LaPtPdIn2 (P4/nmm)

This crystal was built from LaPtPdAl2 (P4/nmm) by replacing Al by In.

VASP relaxed the cell in PBEsol, with PBE PAW potentials (Pd, In_d, La, Pt), a 450 eV cutoff, Gaussian smearing of 0.1 eV. A copy was also relaxed with the machine-learned potential PET-OMat-S.

Computing times, on virtual CPUs of a shared Intel Xeon server
Method | k-points | One run
PBEsol (VASP) | 7×7×3 | not given
PET-OMat-S | n/a | under 1 s on 1 CPU
PBEsol+DMFT (w2dynamics) | 8×8×4 | 11 min on 8 CPUs
One run is the wall time to compute the 10-atom cell from scratch, at fixed geometry with those k-points, plus any analysis of its bands, orbitals and charges, which differs between methods. DMFT's k-points and times are for primitive cells, which can have fewer atoms, and one run covers its bands and all the iterations of its loop.

The cell's proportions changed by 23% as it relaxed. The density of states is a broadened average over interpolated bands, and can be 20% or more from the value at the Fermi level itself.

Property | Method and value
Formation energy (eV/atom) | PBEsol gives −0.708, PET-OMat-S gives −0.724
Volume per atom (Å³) | PBEsol gives 22.02, PET-OMat-S gives 23.12
Density of states at E_F (states/eV per atom) | PBEsol gives 0.69

It has no band gap in PBEsol. Dynamical mean-field theory (PBEsol+DMFT in w2dynamics; U = 5.1 eV and J = 0.7 eV on Pd d; no 4f states) describes the paramagnet at 600 K. Such results depend on U and J. The paramagnet is a Fermi liquid. It has a mass enhancement of 1.0 and no large unscreened d moment.

At 0 K, PET-OMat-S finds almost no stiffness against one strain.

{"space_group": "P4/nmm (No. 129, origin choice 1)", "abc_angstrom": [4.261, 4.261, 12.131], "angles": [90, 90, 90], "sites": [["In", "2b", 0, 0, 0.5], ["In", "2c", 0, 0.5, 0.1309], ["Pd", "2a", 0, 0, 0], ["La", "2c", 0.5, 0, 0.2616], ["Pt", "2c", 0, 0.5, 0.3505]]}